Relaxed structures: Sr2TiSnO6

In Sr2TiSnO6 at 4 GPa, every Sr atom was replaced by Ca or Ba. Each began in the structure of Sr2TiSnO6, and the atoms and the lattice relaxed at 4 GPa within its symmetry.

Ca2TiSnO6 (P4/mmm), at 4 GPa, relaxed in PBEsol (Quantum ESPRESSO):
{"group": "P4/mmm", "cell": {"a": 5.516, "c": 3.917}, "sites": [["Ca", "2f", 0, 0.5, 0], ["O", "1a", 0, 0, 0], ["O", "1c", 0.5, 0.5, 0], ["O", "4k", 0.2438, 0.2438, 0.5], ["Sn", "1d", 0.5, 0.5, 0.5], ["Ti", "1b", 0, 0, 0.5]]}
